Relaxed structures: RbK2IrH6

One point defect at a time was put into RbK2IrH6: H vacancy; K vacancy; Rb-on-K antisite. The perfect cell has 30 atoms. Its lattice was held, and the atoms relaxed.

RbK2IrH6 (Fm-3m), relaxed in HSE06 (VASP):
{"group": "Fm-3m", "cell": {"a": 8.527}, "sites": [["H", "24e", 0, 0, 0.3039], ["Ir", "4b", 0, 0, 0.5], ["K", "8c", 0.25, 0.25, 0.25], ["Rb", "4a", 0, 0, 0]]}

A neutral H vacancy in RbK2IrH6 (Fm-3m), 30-atom cell, spin-polarized, relaxed in r2SCAN (VASP):
{"group": "Fmm2", "cell": {"a": 8.499, "b": 25.496, "c": 8.499}, "sites": [["H", "4a", 0, 0, 0.6404], ["H", "8c", 0, 0.0657, 0.8423], ["H", "8c", 0, 0.1015, 0.3705], ["H", "8c", 0, 0.152, 0.141], ["H", "8c", 0, 0.1786, 0.5266], ["H", "8c", 0, 0.2302, 0.2922], ["H", "8d", 0.1972, 0, 0.8459], ["H", "16e", 0.1966, 0.1658, 0.3319], ["Ir", "4a", 0, 0, 0.8358], ["Ir", "8c", 0, 0.1659, 0.3325], ["K", "8b", 0.25, 0.25, 0.0805], ["K", "16e", 0.2365, 0.0838, 0.5835], ["Rb", "4a", 0, 0, 0.2882], ["Rb", "8c", 0, 0.1682, 0.8399]]}

A neutral H vacancy in RbK2IrH6 (Fm-3m), 30-atom cell, spin-polarized, relaxed in PBEsol (GPAW):
{"group": "Fmm2", "cell": {"a": 8.427, "b": 25.28, "c": 8.427}, "sites": [["H", "4a", 0, 0, 0.6413], ["H", "8c", 0, 0.0661, 0.8425], ["H", "8c", 0, 0.1013, 0.3734], ["H", "8c", 0, 0.1507, 0.1403], ["H", "8c", 0, 0.1797, 0.527], ["H", "8c", 0, 0.2303, 0.2883], ["H", "8d", 0.1983, 0, 0.8462], ["H", "16e", 0.1978, 0.1658, 0.3316], ["Ir", "4a", 0, 0, 0.8361], ["Ir", "8c", 0, 0.1659, 0.3323], ["K", "8b", 0.25, 0.25, 0.0809], ["K", "16e", 0.237, 0.0839, 0.5833], ["Rb", "4a", 0, 0, 0.29], ["Rb", "8c", 0, 0.1684, 0.8402]]}

A neutral H vacancy in RbK2IrH6 (Fm-3m), 30-atom cell, spin-polarized, relaxed in HSE06 (VASP):
{"group": "Fmm2", "cell": {"a": 8.527, "b": 25.582, "c": 8.527}, "sites": [["H", "4a", 0, 0, 0.6383], ["H", "8c", 0, 0.0655, 0.8392], ["H", "8c", 0, 0.1017, 0.3662], ["H", "8c", 0, 0.1543, 0.1414], ["H", "8c", 0, 0.1772, 0.528], ["H", "8c", 0, 0.2307, 0.2991], ["H", "8d", 0.1966, 0, 0.842], ["H", "16e", 0.1961, 0.1662, 0.333], ["Ir", "4a", 0, 0, 0.8322], ["Ir", "8c", 0, 0.1662, 0.3337], ["K", "8b", 0.25, 0.25, 0.0831], ["K", "16e", 0.2366, 0.084, 0.582], ["Rb", "4a", 0, 0, 0.2931], ["Rb", "8c", 0, 0.1677, 0.8399]]}

A neutral Rb-on-K antisite in RbK2IrH6 (Fm-3m), 30-atom cell, relaxed in r2SCAN (VASP):
{"group": "I-4m2", "cell": {"a": 6.01, "c": 25.496}, "sites": [["H", "4e", 0, 0, 0.0998], ["H", "4e", 0, 0, 0.2308], ["H", "4e", 0, 0, 0.4345], ["H", "8g", 0.1965, 0.1965, 0.5], ["H", "16j", 0.1959, 0.1972, 0.1648], ["Ir", "2b", 0, 0, 0.5], ["Ir", "4e", 0, 0, 0.1651], ["K", "2c", 0, 0.5, 0.25], ["K", "4f", 0, 0.5, 0.0828], ["K", "4f", 0, 0.5, 0.5825], ["Rb", "2a", 0, 0, 0], ["Rb", "2d", 0, 0.5, 0.75], ["Rb", "4e", 0, 0, 0.3332]]}

A neutral Rb-on-K antisite in RbK2IrH6 (Fm-3m), 30-atom cell, relaxed in PBEsol (GPAW):
{"group": "I-4m2", "cell": {"a": 5.959, "c": 25.28}, "sites": [["H", "4f", 0, 0.5, 0.1841], ["H", "4f", 0, 0.5, 0.5187], ["H", "4f", 0, 0.5, 0.6505], ["H", "8h", 0.1977, 0.3023, 0.25], ["H", "16j", 0.1972, 0.3018, 0.9149], ["Ir", "2c", 0, 0.5, 0.25], ["Ir", "4f", 0, 0.5, 0.5848], ["K", "2a", 0, 0, 0], ["K", "4e", 0, 0, 0.1671], ["K", "4e", 0, 0, 0.3326], ["Rb", "2b", 0, 0, 0.5], ["Rb", "2d", 0, 0.5, 0.75], ["Rb", "4f", 0, 0.5, 0.0833]]}

A neutral Rb-on-K antisite in RbK2IrH6 (Fm-3m), 30-atom cell, relaxed in HSE06 (VASP):
{"group": "I-4m2", "cell": {"a": 6.03, "c": 25.582}, "sites": [["H", "4e", 0, 0, 0.1001], ["H", "4e", 0, 0, 0.2308], ["H", "4e", 0, 0, 0.4347], ["H", "8g", 0.1961, 0.1961, 0.5], ["H", "16j", 0.1955, 0.1966, 0.165], ["Ir", "2b", 0, 0, 0.5], ["Ir", "4e", 0, 0, 0.1652], ["K", "2c", 0, 0.5, 0.25], ["K", "4f", 0, 0.5, 0.0829], ["K", "4f", 0, 0.5, 0.5826], ["Rb", "2a", 0, 0, 0], ["Rb", "2d", 0, 0.5, 0.75], ["Rb", "4e", 0, 0, 0.3334]]}
